Tetragonal Ag4HfSe2S2 from first principles

Ag4HfSe2S2 was derived from Ag4TiS4 (I-42m; itself made from Cu4TiS4 by substitution) by making a 2 + 2 superlattice of S and Se (001) planes (on the ordered crystal's own axes), then replacing Ti by Hf.

Structure relaxed by PBEsol in the program VASP. Also run on that structure: the hybrid HSE06 (VASP) and r2SCAN (GPAW). Relaxed separately: the machine-learned potential SevenNet-0.

Computing times, on virtual CPUs of a shared server
Method | k-points | One run
PBEsol (VASP) | 5×5×3 | not given
r2SCAN (GPAW) | 5×5×3 | 19 min on 8 CPUs
HSE06 (VASP) | 3×3×2 | not given
SevenNet-0 | n/a | under 1 s on 1 CPU
One run is the wall time to compute the 18-atom cell from scratch, at fixed geometry with those k-points, plus any analysis of its bands, orbitals and charges, which differs between methods.

The HSE06 k-mesh misses a band edge, which was reached by a step of 0.09 eV along the PBEsol bands. The formation energy's elemental references include the S8 molecule.

The crystal is tetragonal, P-421m (No. 113), with a = 6.056 Å, c = 11.455 Å. Its sites are Se 4e (0.245, 0.745, 0.1346); S 4e (0.228, 0.272, 0.3844); Hf 2c (0, 1/2, 0.2611); Ag 4d (0, 0, 0.2694), 2c (1/2, 0, 0.0034), 2c (1/2, 0, 0.4704).

Property | Method and value
Band gap (eV) | PBEsol gives 0.91, HSE06 gives 2.07, r2SCAN gives 1.42
Formation energy (eV/atom) | PBEsol gives −0.473, SevenNet-0 gives −0.503
Volume per atom (Å³) | PBEsol gives 23.34, SevenNet-0 gives 25.62
Bulk modulus (GPa) | SevenNet-0 gives 38
Harmonic-mean electron mass (m_e) | PBEsol gives 0.260
Harmonic-mean hole mass (m_e) | PBEsol gives 1.63

In PBEsol the gap is indirect; the valence edge is mainly Ag d and Se p. In Quantum ESPRESSO, PBEsol gives a harmonic-mean hole mass of 1.84 m_e.

At 0 K, SevenNet-0 finds no imaginary vibration in a supercell of 72 atoms.